Relaxed structures: MgCd2Zn4S7

One point defect at a time was put into MgCd2Zn4S7: Cd vacancy (site 1 of 2); Zn-on-Cd antisite (site 2 of 2). The perfect cell has 28 atoms. Its lattice was held, and the atoms relaxed.

A neutral Cd vacancy (site 1 of 2) in MgCd2Zn4S7 (Cm), 28-atom cell, spin-polarized, relaxed in r2SCAN:
27
Lattice="1.1021 3.9163 -5.4611 -1.1021 3.9163 5.4611 14.0854 -1.9581 0.0069" pbc="T T T"
Zn 1.127 3.918 -5.44
S 13.114 1.96 -4.382
S 2.618 3.917 -3.642
Zn 12.87 3.914 -3.073
S 6.637 3.917 -2.82
Zn 2.47 1.96 -2.325
S 10.664 3.919 -2.304
Zn 2.479 5.874 -2.324
Zn 6.231 1.944 -1.594
S 0.304 1.957 -1.301
S 0.321 5.878 -1.295
Cd 10.247 5.881 -0.755
Cd 10.288 1.953 -0.75
S 4.101 2.052 -0.69
S 4.097 5.772 -0.684
Zn 0.113 3.917 0.027
S 7.894 1.956 0.108
S 7.866 5.877 0.113
Cd 3.833 -0.002 0.759
S 12.073 1.959 1.09
Mg 7.712 0.001 1.54
Mg 7.593 3.914 1.534
S 1.564 3.916 1.857
Zn 11.735 3.92 2.384
S 5.391 3.914 2.617
S 9.509 3.915 3.126
Zn 5.118 1.971 3.867

A neutral Cd vacancy (site 1 of 2) in MgCd2Zn4S7 (Cm), 28-atom cell, spin-polarized, relaxed in PBEsol (doubtful):
27
Lattice="1.0944 3.8917 -5.4241 -1.0944 3.8917 5.4241 13.9976 -1.9459 0.0088" pbc="T T T"
Zn 1.13 3.891 -5.408
S 13.037 1.947 -4.344
S 2.611 3.89 -3.614
Zn 12.797 3.89 -3.04
S 6.559 3.893 -2.81
Zn 2.468 1.911 -2.32
S 10.603 3.893 -2.27
Zn 6.176 1.91 -1.596
S 0.314 1.949 -1.282
S 0.33 5.832 -1.275
Cd 10.219 1.941 -0.728
S 4.067 2.08 -0.668
S 4.065 5.7 -0.666
Cd 10.184 5.844 -0.738
S 7.838 1.952 0.094
Zn 0.126 3.889 0.071
S 7.816 5.834 0.095
Cd 3.806 0 0.707
S 11.989 1.947 1.091
Mg 7.656 0.002 1.53
Mg 7.523 3.892 1.548
S 1.633 3.889 1.819
Zn 11.671 3.894 2.382
S 5.299 3.893 2.554
Zn 1.377 1.976 3.103
S 9.459 3.893 3.127
Zn 5.072 1.984 3.826

A neutral Cd vacancy (site 1 of 2) in MgCd2Zn4S7 (Cm), 28-atom cell, spin-polarized, relaxed in r2SCAN+D3(BJ):
27
Lattice="1.0953 3.8967 -5.432 -1.0953 3.8967 5.432 14.0151 -1.9483 0.0101" pbc="T T T"
Zn 1.124 3.898 -5.416
S 13.048 1.95 -4.359
S 2.607 3.898 -3.625
Zn 12.814 3.895 -3.055
S 6.602 3.897 -2.808
Zn 2.469 1.948 -2.31
S 10.616 3.9 -2.291
Zn 2.481 5.847 -2.31
Zn 6.185 1.935 -1.583
S 0.307 1.948 -1.296
S 0.33 5.848 -1.288
Cd 10.242 1.942 -0.737
S 4.073 2.079 -0.659
S 4.068 5.704 -0.651
Cd 10.189 5.852 -0.749
Zn 0.139 3.898 0.036
S 7.85 1.946 0.105
S 7.817 5.847 0.111
Cd 3.818 -0.002 0.741
S 12.028 1.95 1.086
Mg 7.676 0.002 1.535
Mg 7.525 3.894 1.528
S 1.61 3.897 1.845
Zn 11.674 3.901 2.373
S 5.313 3.895 2.588
S 9.45 3.896 3.102
Zn 5.076 1.959 3.847

A neutral Zn-on-Cd antisite (site 2 of 2) in MgCd2Zn4S7 (Cm), 28-atom cell, relaxed in r2SCAN:
28
Lattice="1.1021 3.9163 -5.4611 -1.1021 3.9163 5.4611 14.0854 -1.9581 0.0069" pbc="T T T"
Cd 4.898 3.913 -4.675
S 12.967 1.958 -4.441
S 2.56 3.917 -3.67
Zn 12.794 3.914 -3.076
S 6.661 3.908 -2.843
Zn 2.367 1.959 -2.358
Zn 2.402 5.874 -2.348
S 10.623 4.019 -2.175
Zn 6.306 1.959 -1.577
S 14.337 0.005 -1.3
S 0.272 5.869 -1.305
S 4.105 1.958 -0.784
S 4.169 5.875 -0.785
Cd 10.263 1.958 -0.744
Zn 14.08 1.958 0.022
Zn 14.009 5.874 0.011
S 7.887 1.958 0.15
S 8.082 5.874 0.107
Cd 3.832 3.92 0.788
S 11.999 1.958 1.103
Mg 7.771 -0.009 1.56
Mg 7.778 3.925 1.559
S 1.508 3.916 1.807
Zn 11.683 3.919 2.381
S 5.576 3.925 2.628
S 9.518 3.812 3.288
Zn 5.295 1.957 3.895
Zn 9.191 1.957 4.695

A neutral Zn-on-Cd antisite (site 2 of 2) in MgCd2Zn4S7 (Cm), 28-atom cell, relaxed in PBEsol:
28
Lattice="1.0944 3.8917 -5.4241 -1.0944 3.8917 5.4241 13.9976 -1.9459 0.0088" pbc="T T T"
Cd 4.863 3.888 -4.645
S 12.891 1.946 -4.406
Mg 8.817 3.882 -3.87
S 2.546 3.892 -3.644
Zn 12.72 3.888 -3.054
S 6.603 3.884 -2.824
Zn 2.354 1.946 -2.342
Zn 2.389 5.837 -2.332
S 10.568 3.993 -2.15
Zn 6.258 1.947 -1.568
S 14.251 0.005 -1.288
S 0.274 5.833 -1.296
S 4.074 1.946 -0.771
S 4.139 5.838 -0.772
Cd 10.201 1.946 -0.738
Zn 13.993 1.946 0.021
Zn 13.925 5.837 0.011
S 7.841 1.946 0.135
S 8.034 5.838 0.092
Cd 3.803 3.895 0.781
S 11.923 1.946 1.095
Mg 7.73 3.902 1.552
S 1.499 3.892 1.794
Zn 11.616 3.895 2.366
S 5.525 3.9 2.609
S 9.47 3.79 3.276
Zn 5.255 1.945 3.869
Zn 9.14 1.945 4.67

A neutral Zn-on-Cd antisite (site 2 of 2) in MgCd2Zn4S7 (Cm), 28-atom cell, relaxed in r2SCAN+D3(BJ):
28
Lattice="1.0953 3.8967 -5.432 -1.0953 3.8967 5.432 14.0151 -1.9483 0.0101" pbc="T T T"
Cd 4.871 3.893 -4.647
S 12.901 1.948 -4.415
Mg 8.829 3.887 -3.876
S 2.543 3.897 -3.651
Zn 12.732 3.893 -3.058
S 6.629 3.888 -2.826
Zn 2.353 1.949 -2.346
Zn 2.39 5.845 -2.335
S 10.571 3.999 -2.162
Zn 6.272 1.949 -1.567
S 14.264 0.005 -1.289
S 0.271 5.84 -1.298
S 4.082 1.948 -0.78
S 4.149 5.846 -0.782
Cd 10.209 1.948 -0.736
Zn 14.011 1.949 0.023
Zn 13.937 5.845 0.011
S 8.043 5.845 0.109
S 7.844 1.949 0.153
Cd 3.814 3.9 0.786
S 11.94 1.948 1.1
Mg 7.741 3.907 1.554
S 1.5 3.896 1.797
Zn 11.627 3.9 2.369
S 5.551 3.906 2.616
S 9.473 3.793 3.272
Zn 5.271 1.948 3.877
Zn 9.146 1.947 4.674
